Ba2MgCdAu4Zn4 (C2/m)

Ba2MgCdAu4Zn4 was built from BaMgAu2Zn2 (P-3m1) by replacing 50% of the Mg by In in an ordered pattern, then replacing In by Cd.

How was it computed?
We optimised the atoms and lattice with plane-wave r2SCAN, keeping the symmetry. For comparison we relaxed it with the hybrid HSE06, PBEsol and the machine-learned potential PET-OMat-S.

Computing times, on virtual CPUs of a shared AMD EPYC server
Method | k-points | One run
r2SCAN | 7×5×7 | 3.7 min on 2 CPUs
PBEsol | 7×5×7 | 2.3 min on 1 CPU
r2SCAN+rVV10 | 7×5×7 | 92 s on 2 CPUs
HISS | 7×5×7 | 1.8 min on 16 CPUs
HSE06 | 7×5×7 | 1.8 min on 16 CPUs
PET-OMat-S | n/a | under 1 s on 1 CPU
One run is the wall time to compute the 12-atom cell from scratch, at fixed geometry with those k-points, plus any analysis of its bands, orbitals and charges, which differs between methods.

HSE06 tends to make a metal's bands too wide and its moments too large, so a GGA is often nearer to measurement. The density of states is a broadened average over interpolated bands, and can be 20% or more from the value at the Fermi level itself. The k-mesh alone can make changes of about 3% in the density of states, so its trend here is hardly resolved.

Where are the atoms?
data_Ba2MgCdAu4Zn4
_symmetry_space_group_name_H-M 'C2/m'
_symmetry_Int_Tables_number 12
_cell_length_a 17.101
_cell_length_b 4.526
_cell_length_c 7.894
_cell_angle_alpha 90
_cell_angle_beta 117.24
_cell_angle_gamma 90
loop_
_atom_site_label
_atom_site_fract_x
_atom_site_fract_y
_atom_site_fract_z
Cd1 0 0 0
Mg1 0 0.5 0.5
Zn1 0.0888 0 0.7567
Zn2 0.5883 0 0.2556
Ba1 0.249 0 0.25
Au1 0.0921 0 0.4303
Au2 0.4047 0 0.0733

What does the calculation predict?
Property | r2SCAN | HSE06 | PBEsol | PET-OMat-S
Formation energy (eV/atom) | −0.506 | −0.467 | −0.454 | −0.480
Volume per atom (Å³) | 22.63 | 23.13 | 21.93 | 23.39
Bulk modulus (GPa) | n/a | n/a | n/a | 54
Density of states within 0.4 eV of E_F (states/eV per atom) | 0.42 | 0.38 | 0.44 | n/a
Highest phonon at Γ (cm⁻¹) | 219 | n/a | n/a | 202

It has no band gap in r2SCAN. It has none in HISS or HSE06 either.

What is known of its stability?
At 0 K, r2SCAN finds no imaginary vibration at the zone centre.